Relaxed structures: UNI

Sheets with different numbers of (001) layers were taken from layered UNI, stacked as in the bulk. Each sheet stands free in vacuum, and its atoms and in-plane lattice relaxed.

UNI (P4/nmm), spin-polarized, relaxed in rVV10:
{"group": "P4/nmm", "origin": 2, "cell": {"a": 3.947, "c": 9.427}, "sites": [["I", "2c", 0.25, 0.25, 0.335], ["N", "2a", 0.25, 0.75, 0], ["U", "2c", 0.25, 0.25, 0.8777]]}

UNI (P4/nmm), spin-polarized, relaxed in r2SCAN+D3(BJ):
{"group": "P4/nmm", "origin": 2, "cell": {"a": 3.911, "c": 9.444}, "sites": [["I", "2c", 0.25, 0.25, 0.3304], ["N", "2a", 0.25, 0.75, 0], ["U", "2c", 0.25, 0.25, 0.8786]]}

A sheet of UNI (P4/nmm), 1 layer, spin-polarized, relaxed in rVV10:
6
Lattice="3.942 0 0 0 3.942 0 0 0 19.3173" pbc="T T F"
I 1.971 0 6.483
U 0 1.971 8.503
N 0 0 9.659
N 1.971 1.971 9.659
U 1.971 0 10.814
I 0 1.971 12.834

A sheet of UNI (P4/nmm), 1 layer, spin-polarized, relaxed in r2SCAN+D3(BJ):
6
Lattice="3.9102 0 0 0 3.9102 0 0 0 19.3173" pbc="T T F"
I 1.955 0 6.522
U 0 1.955 8.511
N 0 0 9.659
N 1.955 1.955 9.659
U 1.955 0 10.806
I 0 1.955 12.796

A sheet of UNI (P4/nmm), 2 layers, spin-polarized, relaxed in rVV10:
12
Lattice="3.9441 0 0 0 3.9441 0 0 0 28.7481" pbc="T T F"
I 1.972 0 6.475
U 0 1.972 8.495
N 0 0 9.649
N 1.972 1.972 9.649
U 1.972 0 10.803
I 0 1.972 12.811
I 1.972 0 15.937
U 0 1.972 17.945
N 0 0 19.1
N 1.972 1.972 19.1
U 1.972 0 20.253
I 0 1.972 22.273

A sheet of UNI (P4/nmm), 2 layers, spin-polarized, relaxed in r2SCAN+D3(BJ):
12
Lattice="3.91 0 0 0 3.91 0 0 0 28.7481" pbc="T T F"
I 1.955 0 6.51
U 0 1.955 8.499
N 0 0 9.646
N 1.955 1.955 9.646
U 1.955 0 10.793
I 0 1.955 12.768
I 1.955 0 15.98
U 0 1.955 17.955
N 0 0 19.102
N 1.955 1.955 19.102
U 1.955 0 20.249
I 0 1.955 22.238
